Relaxed structures: Nb4W5Mo

A uniaxial stress strained Nb4W5Mo along [100]. Positive strain is tensile. The atoms and the rest of the lattice relaxed, so that the only stress is the imposed one.

Nb4W5Mo (P4/mmm), relaxed in PBEsol (VASP):
{"group": "P4/mmm", "cell": {"a": 3.191, "c": 15.989}, "sites": [["Mo", "1b", 0, 0, 0.5], ["Nb", "2g", 0, 0, 0.1007], ["Nb", "2g", 0, 0, 0.3017], ["W", "1c", 0.5, 0.5, 0], ["W", "2h", 0.5, 0.5, 0.2018], ["W", "2h", 0.5, 0.5, 0.4033]]}

Nb4W5Mo (P4/mmm), -0.8% uniaxial strain along [100], relaxed in r2SCAN (VASP):
{"group": "Pmmm", "cell": {"a": 3.187, "b": 3.221, "c": 16.138}, "sites": [["Mo", "1c", 0, 0, 0.5], ["Nb", "2q", 0, 0, 0.1008], ["Nb", "2q", 0, 0, 0.3017], ["W", "1f", 0.5, 0.5, 0], ["W", "2t", 0.5, 0.5, 0.2019], ["W", "2t", 0.5, 0.5, 0.4036]]}

Nb4W5Mo (P4/mmm), -0.8% uniaxial strain along [100], relaxed in PBEsol (VASP):
{"group": "Pmmm", "cell": {"a": 3.166, "b": 3.199, "c": 16.023}, "sites": [["Mo", "1c", 0, 0, 0.5], ["Nb", "2q", 0, 0, 0.1007], ["Nb", "2q", 0, 0, 0.3017], ["W", "1f", 0.5, 0.5, 0], ["W", "2t", 0.5, 0.5, 0.2019], ["W", "2t", 0.5, 0.5, 0.4034]]}

Nb4W5Mo (P4/mmm), -1.6% uniaxial strain along [100], relaxed in r2SCAN (VASP):
{"group": "Pmmm", "cell": {"a": 3.161, "b": 3.229, "c": 16.171}, "sites": [["Mo", "1c", 0, 0, 0.5], ["Nb", "2q", 0, 0, 0.1008], ["Nb", "2q", 0, 0, 0.3017], ["W", "1f", 0.5, 0.5, 0], ["W", "2t", 0.5, 0.5, 0.2019], ["W", "2t", 0.5, 0.5, 0.4036]]}

Nb4W5Mo (P4/mmm), -1.6% uniaxial strain along [100], relaxed in PBEsol (VASP):
{"group": "Pmmm", "cell": {"a": 3.14, "b": 3.207, "c": 16.06}, "sites": [["Mo", "1c", 0, 0, 0.5], ["Nb", "2q", 0, 0, 0.1007], ["Nb", "2q", 0, 0, 0.3017], ["W", "1f", 0.5, 0.5, 0], ["W", "2t", 0.5, 0.5, 0.2019], ["W", "2t", 0.5, 0.5, 0.4034]]}

Nb4W5Mo (P4/mmm), -2.4% uniaxial strain along [100], relaxed in r2SCAN (VASP):
{"group": "Pmmm", "cell": {"a": 3.136, "b": 3.237, "c": 16.205}, "sites": [["Mo", "1c", 0, 0, 0.5], ["Nb", "2q", 0, 0, 0.1008], ["Nb", "2q", 0, 0, 0.3018], ["W", "1f", 0.5, 0.5, 0], ["W", "2t", 0.5, 0.5, 0.2019], ["W", "2t", 0.5, 0.5, 0.4037]]}

Nb4W5Mo (P4/mmm), -2.4% uniaxial strain along [100], other dimensions held, relaxed in r2SCAN (VASP):
{"group": "Pmmm", "cell": {"a": 3.136, "b": 3.213, "c": 16.106}, "sites": [["Mo", "1c", 0, 0, 0.5], ["Nb", "2q", 0, 0, 0.1007], ["Nb", "2q", 0, 0, 0.3017], ["W", "1f", 0.5, 0.5, 0], ["W", "2t", 0.5, 0.5, 0.2019], ["W", "2t", 0.5, 0.5, 0.4035]]}

Nb4W5Mo (P4/mmm), -2.4% uniaxial strain along [100], other dimensions held, relaxed in PBEsol (VASP):
{"group": "Pmmm", "cell": {"a": 3.115, "b": 3.191, "c": 15.989}, "sites": [["Mo", "1c", 0, 0, 0.5], ["Nb", "2q", 0, 0, 0.1007], ["Nb", "2q", 0, 0, 0.3017], ["W", "1f", 0.5, 0.5, 0], ["W", "2t", 0.5, 0.5, 0.2019], ["W", "2t", 0.5, 0.5, 0.4033]]}
